Hexagonal Hg2WMoN4 from first principles

This crystal was built from Zn2WMoN4 (P-6m2) by replacing Zn by Hg.

How was it computed?
r2SCAN: meta-GGA DFT (VASP), gave the structure
HSE06: hybrid DFT (VASP), at the r2SCAN geometry
PBEsol: plane-wave DFT (GPAW), relaxed for itself

Computing times, on virtual CPUs of a shared Intel Xeon server
Method | k-points | One run
r2SCAN (VASP) | 15×15×4 | not given
r2SCAN (GPAW) | 15×15×4 | 4.2 min on 8 CPUs
PBEsol (GPAW) | 15×15×4 | 2.3 min on 6 CPUs
rSCAN (VASP) | 15×15×4 | not given
SCAN+rVV10 (VASP) | 15×15×4 | not given
HSE06 (VASP) | 14×14×4 | not given
PBEsol+DMFT (w2dynamics) | 20×20×4 | not given
One run is the wall time to compute the 8-atom cell from scratch, at fixed geometry with those k-points, plus any analysis of its bands, orbitals and charges, which differs between methods. HSE06 (VASP) takes its exact exchange from every second k-point along each axis. DMFT's k-points and times are for primitive cells, which can have fewer atoms, and one run covers its bands and all the iterations of its loop.

The cell's proportions changed by 23% as it relaxed. A machine-learned potential finds that this structure, once disturbed, distorts and gains at least 225 meV per atom. HSE06 tends to make a metal's bands too wide and its moments too large, so a GGA is often nearer to measurement. The density of states is a broadened average over interpolated bands, and can be 20% or more from the value at the Fermi level itself.

Where are the atoms?
The crystal is hexagonal (P-6m2). Its primitive cell in fractional coordinates:
a, b, c = 2.957, 2.957, 13.766 Å; α, β, γ = 90°, 90°, 120°
N 0.3333 0.6667 0.4154
N 0.3333 0.6667 0.5846
N 0.6667 0.3333 0.0855
N 0.6667 0.3333 0.9145
Hg 0 0 0.2511
Hg 0 0 0.7489
Mo 0.6667 0.3333 0.5
W 0.3333 0.6667 0

What does the calculation predict?
Property | Method and value
Formation energy (eV/atom) | r2SCAN gives 0.110, PBEsol gives 0.054
Volume per atom (Å³) | r2SCAN gives 13.03, PBEsol gives 12.54
Density of states at E_F (states/eV per atom) | r2SCAN gives 0.40, HSE06 gives 0.26, PBEsol gives 0.34

It has no band gap in r2SCAN, and the states at the Fermi level are mainly N p, W d and Mo d. It has none in HSE06 either. Local-orbital AM05 in the program SIESTA disagrees on the formation energy, giving −0.236 eV/atom. The machine-learned potential SevenNet-0 has no result, as it relaxes the crystal to another structure. Dynamical mean-field theory (PBEsol+DMFT in w2dynamics; U = 3.7 eV and J = 0.53 eV on Mo d; a static U of 6 eV on N p) describes the paramagnet at 600 K. Such results depend on U and J, and some true Mott insulators stay metals. The paramagnet is a Fermi liquid. It has a mass enhancement of 1.0 and no large unscreened d moment.

What is known of its stability?
In r2SCAN it is unstable against its elements.